Relaxed structures: ScNi4Ga

One point defect at a time was put into ScNi4Ga: Ni vacancy; Ga vacancy. The perfect cell has 24 atoms. Its lattice was held, and the atoms relaxed.

ScNi4Ga (F-43m), relaxed in PBEsol:
{"group": "F-43m", "cell": {"a": 6.679}, "sites": [["Ga", "4c", 0.25, 0.25, 0.25], ["Ni", "16e", 0.1243, 0.1243, 0.6243], ["Sc", "4a", 0, 0, 0]]}

A neutral Ni vacancy in ScNi4Ga (F-43m), 24-atom cell, relaxed in r2SCAN:
{"group": "R3m", "cell": {"a": 9.479, "c": 11.609}, "sites": [["Ga", "3a", 0, 0, 0.7528], ["Ga", "9b", 0.1668, 0.3336, 0.0854], ["Ni", "9b", 0.0075, 0.5038, 0.3762], ["Ni", "9b", 0.0819, 0.1637, 0.5321], ["Ni", "9b", 0.1664, 0.0832, 0.2093], ["Ni", "18c", 0.0011, 0.2515, 0.8771], ["Sc", "3a", 0, 0, 0.0013], ["Sc", "9b", 0.1668, 0.3335, 0.3329]]}

A neutral Ni vacancy in ScNi4Ga (F-43m), 24-atom cell, relaxed in PBEsol:
{"group": "R3m", "cell": {"a": 9.445, "c": 11.568}, "sites": [["Ga", "3a", 0, 0, 0.753], ["Ga", "9b", 0.1671, 0.3341, 0.0849], ["Ni", "9b", 0.0079, 0.504, 0.3763], ["Ni", "9b", 0.082, 0.164, 0.5312], ["Ni", "9b", 0.1663, 0.0832, 0.2101], ["Ni", "18c", 0.0009, 0.2512, 0.8774], ["Sc", "3a", 0, 0, 0.0018], ["Sc", "9b", 0.1671, 0.3341, 0.3326]]}

A neutral Ga vacancy in ScNi4Ga (F-43m), 24-atom cell, relaxed in r2SCAN:
{"group": "P-43m", "cell": {"a": 6.703}, "sites": [["Ga", "3d", 0, 0, 0.5], ["Ni", "4e", 0.1247, 0.1247, 0.8753], ["Ni", "12i", 0.1192, 0.3704, 0.6296], ["Sc", "4e", 0.2649, 0.2649, 0.2649]]}

A neutral Ga vacancy in ScNi4Ga (F-43m), 24-atom cell, relaxed in PBEsol:
{"group": "P-43m", "cell": {"a": 6.679}, "sites": [["Ga", "3d", 0, 0, 0.5], ["Ni", "4e", 0.1247, 0.1247, 0.8753], ["Ni", "12i", 0.1196, 0.3709, 0.6291], ["Sc", "4e", 0.2646, 0.2646, 0.2646]]}
